Relaxed structures: CdZn5S5Se

In CdZn5S5Se, every Zn atom was replaced by Be or Mg. Each began in the structure of CdZn5S5Se, and the atoms and the lattice relaxed within its symmetry.

CdZn5S5Se (P3m1), relaxed in optB86b-vdW (VASP):
{"group": "P3m1", "cell": {"a": 3.901, "c": 19.297}, "sites": [["Cd", "1b", "1/3", "2/3", 0.1733], ["S", "1a", 0, 0, 0.1178], ["S", "1a", 0, 0, 0.6248], ["S", "1b", "1/3", "2/3", 0.3046], ["S", "1c", "2/3", "1/3", 0.4645], ["S", "1c", "2/3", "1/3", 0.7847], ["Se", "1b", "1/3", "2/3", 0.9504], ["Zn", "1a", 0, 0, 0.5032], ["Zn", "1a", 0, 0, 0.9973], ["Zn", "1b", "1/3", "2/3", 0.8229], ["Zn", "1c", "2/3", "1/3", 0.3431], ["Zn", "1c", "2/3", "1/3", 0.6634]]}

CdZn5S5Se (P3m1), relaxed in r2SCAN-L (VASP):
{"group": "P3m1", "cell": {"a": 3.901, "c": 19.285}, "sites": [["Cd", "1b", "1/3", "2/3", 0.1735], ["S", "1a", 0, 0, 0.1173], ["S", "1a", 0, 0, 0.6249], ["S", "1b", "1/3", "2/3", 0.3054], ["S", "1c", "2/3", "1/3", 0.465], ["S", "1c", "2/3", "1/3", 0.7844], ["Se", "1b", "1/3", "2/3", 0.95], ["Zn", "1a", 0, 0, 0.5034], ["Zn", "1a", 0, 0, 0.9968], ["Zn", "1b", "1/3", "2/3", 0.8225], ["Zn", "1c", "2/3", "1/3", 0.3438], ["Zn", "1c", "2/3", "1/3", 0.6631]]}

CdZn5S5Se (P3m1), relaxed in HSEsol (VASP):
{"group": "P3m1", "cell": {"a": 3.869, "c": 19.099}, "sites": [["Cd", "1b", "1/3", "2/3", 0.1728], ["S", "1a", 0, 0, 0.1181], ["S", "1a", 0, 0, 0.625], ["S", "1b", "1/3", "2/3", 0.3041], ["S", "1c", "2/3", "1/3", 0.4644], ["S", "1c", "2/3", "1/3", 0.785], ["Se", "1b", "1/3", "2/3", 0.9508], ["Zn", "1a", 0, 0, 0.5031], ["Zn", "1a", 0, 0, 0.9973], ["Zn", "1b", "1/3", "2/3", 0.8233], ["Zn", "1c", "2/3", "1/3", 0.3428], ["Zn", "1c", "2/3", "1/3", 0.6634]]}

CdZn5S5Se (P3m1), relaxed in LDA (SIESTA):
{"group": "P3m1", "cell": {"a": 3.845, "c": 19.02}, "sites": [["Cd", "1b", "1/3", "2/3", 0.1736], ["S", "1a", 0, 0, 0.119], ["S", "1a", 0, 0, 0.6246], ["S", "1b", "1/3", "2/3", 0.3043], ["S", "1c", "2/3", "1/3", 0.4644], ["S", "1c", "2/3", "1/3", 0.7844], ["Se", "1b", "1/3", "2/3", 0.9503], ["Zn", "1a", 0, 0, 0.503], ["Zn", "1a", 0, 0, 0.9984], ["Zn", "1b", "1/3", "2/3", 0.8223], ["Zn", "1c", "2/3", "1/3", 0.3428], ["Zn", "1c", "2/3", "1/3", 0.6629]]}

CdBe5S5Se (P3m1), relaxed in PBEsol (our DFT code):
{"group": "P3m1", "cell": {"a": 3.542, "c": 17.794}, "sites": [["Be", "1a", 0, 0, 0.5088], ["Be", "1a", 0, 0, 0.9869], ["Be", "1b", "1/3", "2/3", 0.8185], ["Be", "1c", "2/3", "1/3", 0.3533], ["Be", "1c", "2/3", "1/3", 0.6643], ["Cd", "1b", "1/3", "2/3", 0.1772], ["S", "1a", 0, 0, 0.103], ["S", "1a", 0, 0, 0.6266], ["S", "1b", "1/3", "2/3", 0.3163], ["S", "1c", "2/3", "1/3", 0.4707], ["S", "1c", "2/3", "1/3", 0.7815], ["Se", "1b", "1/3", "2/3", 0.9428]]}

CdBe5S5Se (P3m1), relaxed in optB86b-vdW (VASP):
{"group": "P3m1", "cell": {"a": 3.565, "c": 17.947}, "sites": [["Be", "1a", 0, 0, 0.5091], ["Be", "1a", 0, 0, 0.9866], ["Be", "1b", "1/3", "2/3", 0.8183], ["Be", "1c", "2/3", "1/3", 0.3539], ["Be", "1c", "2/3", "1/3", 0.6644], ["Cd", "1b", "1/3", "2/3", 0.1774], ["S", "1a", 0, 0, 0.1023], ["S", "1a", 0, 0, 0.6265], ["S", "1b", "1/3", "2/3", 0.3169], ["S", "1c", "2/3", "1/3", 0.4709], ["S", "1c", "2/3", "1/3", 0.7812], ["Se", "1b", "1/3", "2/3", 0.9424]]}

CdBe5S5Se (P3m1), relaxed in r2SCAN-L (VASP):
{"group": "P3m1", "cell": {"a": 3.562, "c": 17.929}, "sites": [["Be", "1a", 0, 0, 0.5095], ["Be", "1a", 0, 0, 0.9862], ["Be", "1b", "1/3", "2/3", 0.8183], ["Be", "1c", "2/3", "1/3", 0.3546], ["Be", "1c", "2/3", "1/3", 0.6645], ["Cd", "1b", "1/3", "2/3", 0.1772], ["S", "1a", 0, 0, 0.1017], ["S", "1a", 0, 0, 0.6265], ["S", "1b", "1/3", "2/3", 0.3173], ["S", "1c", "2/3", "1/3", 0.4712], ["S", "1c", "2/3", "1/3", 0.781], ["Se", "1b", "1/3", "2/3", 0.9421]]}

CdBe5S5Se (P3m1), relaxed in HSE06 (VASP):
{"group": "P3m1", "cell": {"a": 3.559, "c": 17.868}, "sites": [["Be", "1a", 0, 0, 0.5093], ["Be", "1a", 0, 0, 0.9863], ["Be", "1b", "1/3", "2/3", 0.8185], ["Be", "1c", "2/3", "1/3", 0.3542], ["Be", "1c", "2/3", "1/3", 0.6645], ["Cd", "1b", "1/3", "2/3", 0.1766], ["S", "1a", 0, 0, 0.1022], ["S", "1a", 0, 0, 0.6267], ["S", "1b", "1/3", "2/3", 0.3168], ["S", "1c", "2/3", "1/3", 0.4711], ["S", "1c", "2/3", "1/3", 0.7813], ["Se", "1b", "1/3", "2/3", 0.9425]]}

CdBe5S5Se (P3m1), relaxed in HSEsol (VASP):
{"group": "P3m1", "cell": {"a": 3.538, "c": 17.761}, "sites": [["Be", "1a", 0, 0, 0.509], ["Be", "1a", 0, 0, 0.9867], ["Be", "1b", "1/3", "2/3", 0.8187], ["Be", "1c", "2/3", "1/3", 0.3536], ["Be", "1c", "2/3", "1/3", 0.6644], ["Cd", "1b", "1/3", "2/3", 0.1769], ["S", "1a", 0, 0, 0.1028], ["S", "1a", 0, 0, 0.6266], ["S", "1b", "1/3", "2/3", 0.3163], ["S", "1c", "2/3", "1/3", 0.4708], ["S", "1c", "2/3", "1/3", 0.7815], ["Se", "1b", "1/3", "2/3", 0.9428]]}

CdMg5S5Se (P3m1), relaxed in PBEsol (our DFT code):
{"group": "P3m1", "cell": {"a": 4.056, "c": 19.787}, "sites": [["Cd", "1b", "1/3", "2/3", 0.1718], ["Mg", "1a", 0, 0, 0.0028], ["Mg", "1a", 0, 0, 0.5003], ["Mg", "1b", "1/3", "2/3", 0.8248], ["Mg", "1c", "2/3", "1/3", 0.3373], ["Mg", "1c", "2/3", "1/3", 0.6619], ["S", "1a", 0, 0, 0.1265], ["S", "1a", 0, 0, 0.6237], ["S", "1b", "1/3", "2/3", 0.2992], ["S", "1c", "2/3", "1/3", 0.4612], ["S", "1c", "2/3", "1/3", 0.7858], ["Se", "1b", "1/3", "2/3", 0.9547]]}

CdMg5S5Se (P3m1), relaxed in optB86b-vdW (VASP):
{"group": "P3m1", "cell": {"a": 4.068, "c": 19.888}, "sites": [["Cd", "1b", "1/3", "2/3", 0.1723], ["Mg", "1a", 0, 0, 0.0018], ["Mg", "1a", 0, 0, 0.5008], ["Mg", "1b", "1/3", "2/3", 0.8243], ["Mg", "1c", "2/3", "1/3", 0.3382], ["Mg", "1c", "2/3", "1/3", 0.662], ["S", "1a", 0, 0, 0.125], ["S", "1a", 0, 0, 0.6239], ["S", "1b", "1/3", "2/3", 0.3005], ["S", "1c", "2/3", "1/3", 0.4617], ["S", "1c", "2/3", "1/3", 0.7855], ["Se", "1b", "1/3", "2/3", 0.9539]]}

CdMg5S5Se (P3m1), relaxed in r2SCAN-L (VASP):
{"group": "P3m1", "cell": {"a": 4.045, "c": 19.801}, "sites": [["Cd", "1b", "1/3", "2/3", 0.1722], ["Mg", "1a", 0, 0, 0.0008], ["Mg", "1a", 0, 0, 0.5015], ["Mg", "1b", "1/3", "2/3", 0.824], ["Mg", "1c", "2/3", "1/3", 0.339], ["Mg", "1c", "2/3", "1/3", 0.6624], ["S", "1a", 0, 0, 0.1236], ["S", "1a", 0, 0, 0.6242], ["S", "1b", "1/3", "2/3", 0.3012], ["S", "1c", "2/3", "1/3", 0.4623], ["S", "1c", "2/3", "1/3", 0.7854], ["Se", "1b", "1/3", "2/3", 0.9533]]}

CdMg5S5Se (P3m1), relaxed in HSE06 (VASP):
{"group": "P3m1", "cell": {"a": 4.066, "c": 19.858}, "sites": [["Cd", "1b", "1/3", "2/3", 0.1717], ["Mg", "1a", 0, 0, 0.0016], ["Mg", "1a", 0, 0, 0.501], ["Mg", "1b", "1/3", "2/3", 0.8245], ["Mg", "1c", "2/3", "1/3", 0.3384], ["Mg", "1c", "2/3", "1/3", 0.6621], ["S", "1a", 0, 0, 0.1249], ["S", "1a", 0, 0, 0.624], ["S", "1b", "1/3", "2/3", 0.3002], ["S", "1c", "2/3", "1/3", 0.4619], ["S", "1c", "2/3", "1/3", 0.7856], ["Se", "1b", "1/3", "2/3", 0.9541]]}

CdMg5S5Se (P3m1), relaxed in HSEsol (VASP):
{"group": "P3m1", "cell": {"a": 4.041, "c": 19.716}, "sites": [["Cd", "1b", "1/3", "2/3", 0.1717], ["Mg", "1a", 0, 0, 0.0021], ["Mg", "1a", 0, 0, 0.5007], ["Mg", "1b", "1/3", "2/3", 0.8247], ["Mg", "1c", "2/3", "1/3", 0.3378], ["Mg", "1c", "2/3", "1/3", 0.662], ["S", "1a", 0, 0, 0.1257], ["S", "1a", 0, 0, 0.6239], ["S", "1b", "1/3", "2/3", 0.2996], ["S", "1c", "2/3", "1/3", 0.4616], ["S", "1c", "2/3", "1/3", 0.7858], ["Se", "1b", "1/3", "2/3", 0.9544]]}

CdMg5S5Se (P3m1), relaxed in LDA (SIESTA):
{"group": "P3m1", "cell": {"a": 4.044, "c": 19.693}, "sites": [["Cd", "1b", "1/3", "2/3", 0.1718], ["Mg", "1a", 0, 0, 0.0034], ["Mg", "1a", 0, 0, 0.5], ["Mg", "1b", "1/3", "2/3", 0.825], ["Mg", "1c", "2/3", "1/3", 0.3366], ["Mg", "1c", "2/3", "1/3", 0.6617], ["S", "1a", 0, 0, 0.1272], ["S", "1a", 0, 0, 0.6236], ["S", "1b", "1/3", "2/3", 0.2989], ["S", "1c", "2/3", "1/3", 0.4608], ["S", "1c", "2/3", "1/3", 0.7859], ["Se", "1b", "1/3", "2/3", 0.9552]]}
